Crystal record: Sr7CaIn2Bi2 (Fmm2)

This crystal was modelled from Ca4AlBi (P4mm; itself made from Mg2Si by substitution) by replacing Al by In, then replacing 87.5% of the Ca by Sr in an ordered pattern.

Structure relaxed by r2SCAN in the program VASP. Relaxed separately: PBE (VASP) and the machine-learned potential PET-OMat-S.

Computing times, on virtual CPUs of a shared server
Method | k-points | One run
r2SCAN (VASP) | 5×5×5 | not given
r2SCAN (GPAW) | 5×5×5 | 33 min on 8 CPUs
PBE (VASP) | 5×5×5 | not given
SCAN (VASP) | 5×5×5 | not given
PET-OMat-S | n/a | under 1 s on 1 CPU
One run is the wall time to compute the 12-atom cell from scratch, at fixed geometry with those k-points, plus any analysis of its bands, orbitals and charges, which differs between methods.

The density of states is a broadened average over interpolated bands, and can be 20% or more from the value at the Fermi level itself.

The crystal is orthorhombic (Fmm2). Its primitive cell in extended XYZ format, in Å:
12
Lattice="-5.2464 5.2418 0 -5.2464 -5.2418 0 0 -5.2418 8.7681" pbc="T T T"
In -2.562 -2.621 6.606
In -7.931 -2.621 6.606
Sr -2.623 -5.242 8.726
Sr -7.87 -5.242 8.726
Sr -2.713 -2.621 3.239
Sr -7.78 -2.621 3.239
Sr -5.246 -2.621 8.717
Sr -5.246 -5.329 5.584
Sr -5.246 0.087 5.584
Ca -5.246 -7.863 8.711
Bi -5.246 -5.183 2.202
Bi -5.246 -0.059 2.202

At 0 K, PET-OMat-S finds no imaginary vibration in a supercell of 48 atoms. Its r2SCAN energy of mixing from Ca4InBi and Sr4InBi in the P4mm structure is −13 meV/atom.

Method | Formation energy (eV/atom) | Volume per atom (Å³) | Bulk modulus (GPa) | Density of states within 0.4 eV of E_F (states/eV per atom)
r2SCAN | −0.631 | 40.19 | n/a | 0.63
PBE | −0.503 | 40.54 | n/a | 0.74
PET-OMat-S | −0.504 | 40.43 | 22 | n/a

It has no band gap in r2SCAN, and the states at the Fermi level are mainly Sr d and In p.